Relaxed structures: Ta2Nb2VN5

In Ta2Nb2VN5, every Nb atom was replaced by Ti, Zr or Ru. Each began in the structure of Ta2Nb2VN5, and the atoms and the lattice relaxed within its symmetry.

Ta2Ti2VN5 (P-6m2), relaxed in PBEsol:
{"group": "P-6m2", "cell": {"a": 2.87, "c": 13.699}, "sites": [["N", "1d", "1/3", "2/3", 0.5], ["N", "2h", "1/3", "2/3", 0.0941], ["N", "2h", "1/3", "2/3", 0.302], ["Ta", "2i", "2/3", "1/3", 0.1997], ["Ti", "2i", "2/3", "1/3", 0.4033], ["V", "1e", "2/3", "1/3", 0]]}

Ta2Zr2VN5 (P-6m2), relaxed in PBEsol:
{"group": "P-6m2", "cell": {"a": 2.954, "c": 14.192}, "sites": [["N", "1d", "1/3", "2/3", 0.5], ["N", "2h", "1/3", "2/3", 0.0911], ["N", "2h", "1/3", "2/3", 0.2873], ["Ta", "2i", "2/3", "1/3", 0.1911], ["V", "1e", "2/3", "1/3", 0], ["Zr", "2i", "2/3", "1/3", 0.3966]]}

Ta2Ru2VN5 (P-6m2), unstable to distortion according to a learned potential, relaxed in PBEsol:
{"group": "P-6m2", "cell": {"a": 2.886, "c": 13.874}, "sites": [["N", "1d", "1/3", "2/3", 0.5], ["N", "2h", "1/3", "2/3", 0.0917], ["N", "2h", "1/3", "2/3", 0.288], ["Ru", "2i", "2/3", "1/3", 0.4074], ["Ta", "2i", "2/3", "1/3", 0.1979], ["V", "1e", "2/3", "1/3", 0]]}

Ta2Zr2VN5 (P-6m2), held on the lattice of Ta2Nb2VN5, relaxed in r2SCAN:
{"group": "P-6m2", "cell": {"a": 2.913, "c": 14.157}, "sites": [["N", "1d", "1/3", "2/3", 0.5], ["N", "2h", "1/3", "2/3", 0.0905], ["N", "2h", "1/3", "2/3", 0.2875], ["Ta", "2i", "2/3", "1/3", 0.191], ["V", "1e", "2/3", "1/3", 0], ["Zr", "2i", "2/3", "1/3", 0.3966]]}

Ta2Zr2VN5 (P-6m2), held on the lattice of Ta2Nb2VN5, relaxed in PBEsol:
{"group": "P-6m2", "cell": {"a": 2.897, "c": 14.079}, "sites": [["N", "1d", "1/3", "2/3", 0.5], ["N", "2h", "1/3", "2/3", 0.0903], ["N", "2h", "1/3", "2/3", 0.2876], ["Ta", "2i", "2/3", "1/3", 0.1911], ["V", "1e", "2/3", "1/3", 0], ["Zr", "2i", "2/3", "1/3", 0.3966]]}
